Relaxed structures: MnSiO3

Biaxial strain was applied to MnSiO3 in the (0001) plane. Positive strain is tensile. The atoms and the rest of the lattice relaxed, so that the only stress is the imposed one.

MnSiO3 (R-3), spin-polarized, relaxed in HSE06:
{"group": "R-3", "cell": {"a": 4.78, "c": 14.332}, "sites": [["Mn", "6c", 0, 0, 0.1359], ["O", "18f", 0.0076, 0.3862, 0.9306], ["Si", "6c", 0, 0, 0.339]]}

MnSiO3 (R-3), spin-polarized, relaxed in HISS:
{"group": "R-3", "cell": {"a": 4.764, "c": 14.282}, "sites": [["Mn", "6c", 0, 0, 0.1358], ["O", "18f", 0.0076, 0.6209, 0.9308], ["Si", "6c", 0, 0, 0.3392]]}

MnSiO3 (R-3), -0.8% biaxial strain in the (0001) plane, spin-polarized, relaxed in HSE06:
{"group": "R-3", "cell": {"a": 4.741, "c": 14.407}, "sites": [["Mn", "6c", 0, 0, 0.1368], ["O", "18f", 0.0074, 0.6223, 0.9308], ["Si", "6c", 0, 0, 0.3388]]}

MnSiO3 (R-3), -0.8% biaxial strain in the (0001) plane, spin-polarized, relaxed in PBEsol:
{"group": "R-3", "cell": {"a": 4.726, "c": 14.408}, "sites": [["Mn", "6c", 0, 0, 0.1383], ["O", "18f", 0.0071, 0.626, 0.9305], ["Si", "6c", 0, 0, 0.3389]]}

MnSiO3 (R-3), -0.8% biaxial strain in the (0001) plane, spin-polarized, relaxed in r2SCAN:
{"group": "R-3", "cell": {"a": 4.739, "c": 14.42}, "sites": [["Mn", "6c", 0, 0, 0.1376], ["O", "18f", 0.0071, 0.6235, 0.9308], ["Si", "6c", 0, 0, 0.339]]}

MnSiO3 (R-3), -0.8% biaxial strain in the (0001) plane, spin-polarized, relaxed in HISS:
{"group": "R-3", "cell": {"a": 4.726, "c": 14.357}, "sites": [["Mn", "6c", 0, 0, 0.1367], ["O", "18f", 0.0074, 0.6217, 0.931], ["Si", "6c", 0, 0, 0.339]]}

MnSiO3 (R-3), +0.8% biaxial strain in the (0001) plane, spin-polarized, relaxed in HSE06:
{"group": "R-3", "cell": {"a": 4.818, "c": 14.259}, "sites": [["Mn", "6c", 0, 0, 0.135], ["O", "18f", 0.0079, 0.3871, 0.9304], ["Si", "6c", 0, 0, 0.3392]]}

MnSiO3 (R-3), +0.8% biaxial strain in the (0001) plane, spin-polarized, relaxed in PBEsol:
{"group": "R-3", "cell": {"a": 4.802, "c": 14.241}, "sites": [["Mn", "6c", 0, 0, 0.1362], ["O", "18f", 0.0076, 0.624, 0.93], ["Si", "6c", 0, 0, 0.3392]]}

MnSiO3 (R-3), +0.8% biaxial strain in the (0001) plane, spin-polarized, relaxed in r2SCAN:
{"group": "R-3", "cell": {"a": 4.815, "c": 14.264}, "sites": [["Mn", "6c", 0, 0, 0.1357], ["O", "18f", 0.0075, 0.6217, 0.9303], ["Si", "6c", 0, 0, 0.3394]]}

MnSiO3 (R-3), +0.8% biaxial strain in the (0001) plane, spin-polarized, relaxed in HISS:
{"group": "R-3", "cell": {"a": 4.802, "c": 14.209}, "sites": [["Mn", "6c", 0, 0, 0.1349], ["O", "18f", 0.0078, 0.3876, 0.9306], ["Si", "6c", 0, 0, 0.3393]]}

MnSiO3 (R-3), +1.6% biaxial strain in the (0001) plane, spin-polarized, relaxed in HSE06:
{"group": "R-3", "cell": {"a": 4.856, "c": 14.187}, "sites": [["Mn", "6c", 0, 0, 0.1341], ["O", "18f", 0.0081, 0.3879, 0.9302], ["Si", "6c", 0, 0, 0.3394]]}

MnSiO3 (R-3), +1.6% biaxial strain in the (0001) plane, spin-polarized, relaxed in PBEsol:
{"group": "R-3", "cell": {"a": 4.84, "c": 14.158}, "sites": [["Mn", "6c", 0, 0, 0.1352], ["O", "18f", 0.0078, 0.6232, 0.9297], ["Si", "6c", 0, 0, 0.3394]]}

MnSiO3 (R-3), +1.6% biaxial strain in the (0001) plane, spin-polarized, relaxed in r2SCAN:
{"group": "R-3", "cell": {"a": 4.853, "c": 14.186}, "sites": [["Mn", "6c", 0, 0, 0.1348], ["O", "18f", 0.0078, 0.621, 0.93], ["Si", "6c", 0, 0, 0.3396]]}

MnSiO3 (R-3), +1.6% biaxial strain in the (0001) plane, spin-polarized, relaxed in HISS:
{"group": "R-3", "cell": {"a": 4.84, "c": 14.137}, "sites": [["Mn", "6c", 0, 0, 0.1341], ["O", "18f", 0.0081, 0.3884, 0.9304], ["Si", "6c", 0, 0, 0.3395]]}

MnSiO3 (R-3), +1.6% biaxial strain in the (0001) plane, other dimensions held, spin-polarized, relaxed in HSE06:
{"group": "R-3", "cell": {"a": 4.856, "c": 14.332}, "sites": [["Mn", "6c", 0, 0, 0.1339], ["O", "18f", 0.008, 0.3877, 0.9307], ["Si", "6c", 0, 0, 0.339]]}

MnSiO3 (R-3), +1.6% biaxial strain in the (0001) plane, other dimensions held, spin-polarized, relaxed in PBEsol:
{"group": "R-3", "cell": {"a": 4.84, "c": 14.325}, "sites": [["Mn", "6c", 0, 0, 0.1351], ["O", "18f", 0.0078, 0.6236, 0.9303], ["Si", "6c", 0, 0, 0.3391]]}

MnSiO3 (R-3), +1.6% biaxial strain in the (0001) plane, other dimensions held, spin-polarized, relaxed in r2SCAN:
{"group": "R-3", "cell": {"a": 4.853, "c": 14.342}, "sites": [["Mn", "6c", 0, 0, 0.1347], ["O", "18f", 0.0077, 0.6212, 0.9306], ["Si", "6c", 0, 0, 0.3393]]}

MnSiO3 (R-3), +1.6% biaxial strain in the (0001) plane, other dimensions held, spin-polarized, relaxed in HISS:
{"group": "R-3", "cell": {"a": 4.84, "c": 14.282}, "sites": [["Mn", "6c", 0, 0, 0.1339], ["O", "18f", 0.008, 0.3882, 0.9309], ["Si", "6c", 0, 0, 0.3392]]}
